Ti4TaNb3Ru8 (R-3m)

The starting structure is that of TiNbRu2 (Fm-3m), with 1/4 of the Nb replaced by Ta in one ordered arrangement.

How was it computed?
We optimised the atoms and lattice with plane-wave r2SCAN in our DFT code, keeping the symmetry. For comparison we relaxed it with PBEsol (our DFT code), the machine-learned potential MACE-MPA-0 and the hybrid HSE06 (our DFT code).

Computing times, on virtual CPUs of a shared AMD EPYC server
Method | k-points | One run
r2SCAN (our DFT code) | 8×8×8 | 97 s on 2 CPUs
r2SCAN (VASP) | 8×8×8 | not given
PBEsol (our DFT code) | 8×8×8 | 60 s on 2 CPUs
TASK (VASP) | 8×8×8 | not given
r2SCAN+rVV10 (VASP) | 8×8×8 | not given
HSE06 (our DFT code) | 8×8×8 | 65 s on 16 CPUs
MACE-MPA-0 | n/a | under 1 s on 1 CPU
PBEsol+DMFT (w2dynamics) | 10×10×10 | not given
One run is the wall time to compute the 16-atom cell from scratch, at fixed geometry with those k-points, plus any analysis of its bands, orbitals and charges, which differs between methods. DMFT's k-points and times are for primitive cells, which can have fewer atoms, and one run covers its bands and all the iterations of its loop.

HSE06 tends to make a metal's bands too wide and its moments too large, so a GGA is often nearer to measurement. The density of states is a broadened average over interpolated bands, and can be 20% or more from the value at the Fermi level itself.

Where are the atoms?
data_Ti4TaNb3Ru8
_symmetry_space_group_name_H-M 'R-3m'
_symmetry_Int_Tables_number 166
_cell_length_a 4.402
_cell_length_b 4.402
_cell_length_c 43.199
_cell_angle_alpha 90
_cell_angle_beta 90
_cell_angle_gamma 120
loop_
_atom_site_label
_atom_site_fract_x
_atom_site_fract_y
_atom_site_fract_z
Ti1 0 0 0.3753
Ti2 0 0 0.1248
Nb1 0 0 0.2499
Nb2 0 0 0.5
Ru1 0 0 0.062
Ru2 0 0 0.4375
Ru3 0 0 0.1874
Ru4 0 0 0.3128
Ta1 0 0 0

What does the calculation predict?
Property | Method and value
Formation energy (eV/atom) | r2SCAN gives −0.557, PBEsol gives −0.478, MACE-MPA-0 gives −0.496, HSE06 gives −0.689
Bulk modulus (GPa) | PBEsol gives 247, MACE-MPA-0 gives 206
Density of states within 0.4 eV of E_F (states/eV per atom) | r2SCAN gives 1.06, PBEsol gives 1.12, HSE06 gives 0.70
Shear modulus (GPa) | PBEsol gives 72, MACE-MPA-0 gives 50

What is known of its stability?
At 0 K, PBEsol finds no imaginary vibration at the zone centre.